Crystal record: La2ScZrP4 (P2/m)

La2ScZrP4 was derived from Y2ScZrP4 (P2/m) by replacing Y by La.

How was it computed?
Our DFT code relaxed the cell in r2SCAN, with our DFT code's soft PAW datasets, plane waves to 500 eV, Gaussian smearing of 0.1 eV. A copy was also relaxed with PBEsol (our DFT code).

Computing times, on virtual CPUs of a shared AMD EPYC server
Method | k-points | One run
r2SCAN (our DFT code) | 6×10×6 | 1.7 min on 1 CPU
PBEsol (our DFT code) | 6×10×6 | 58 s on 1 CPU
OFR2 (VASP) | 6×10×6 | not given
revTPSS (VASP) | 6×10×6 | not given
HSE06 (our DFT code) | 5×8×5 | 62 s on 4 CPUs
One run is the wall time to compute the 8-atom cell from scratch, at fixed geometry with those k-points, plus any analysis of its bands, orbitals and charges, which differs between methods.

The formation energy's elemental references include orthorhombic P. The resistivity is only the part that phonons cause in a perfect, ordered crystal, by the Boltzmann equation with harmonic phonons and no thermal expansion. In tests, half of 74 compounds measured 1.1 to 2 times r2SCAN's value, or 1.2 to 2.1 times PBEsol's, in part from their defects. A quarter measured more, carbides often several times as much, and a few about a third less than was computed. The mean over directions is the inverse of the mean conductivity, and is near a polycrystal's value.

What does the calculation predict?
Property | Method and value
Formation energy (eV/atom) | r2SCAN gives −1.698, PBEsol gives −1.520
Volume per atom (Å³) | r2SCAN gives 22.75, PBEsol gives 21.85
Resistivity from phonons at 300 K (mean over directions), in μΩ cm | r2SCAN gives 20.2, PBEsol gives 19.5
Bulk modulus (GPa) | PBEsol gives 99

It has no band gap in r2SCAN. It has none in HSE06 either. PBEsol in the program GPAW has no result, as it didn't converge within the allowed steps.

What is known of its stability?
At 0 K, r2SCAN finds no imaginary vibration in a supercell of 128 atoms.

Where are the atoms?
{"space_group": "P2/m (No. 10)", "abc_angstrom": [6.911, 3.986, 6.993], "angles": [90, 109.18, 90], "sites": [["P", "2m", 0.2415, 0, 0.7188], ["P", "2n", 0.2617, 0.5, 0.281], ["Sc", "1f", 0, 0.5, 0.5], ["La", "1a", 0, 0, 0], ["La", "1e", 0.5, 0.5, 0], ["Zr", "1g", 0.5, 0, 0.5]]}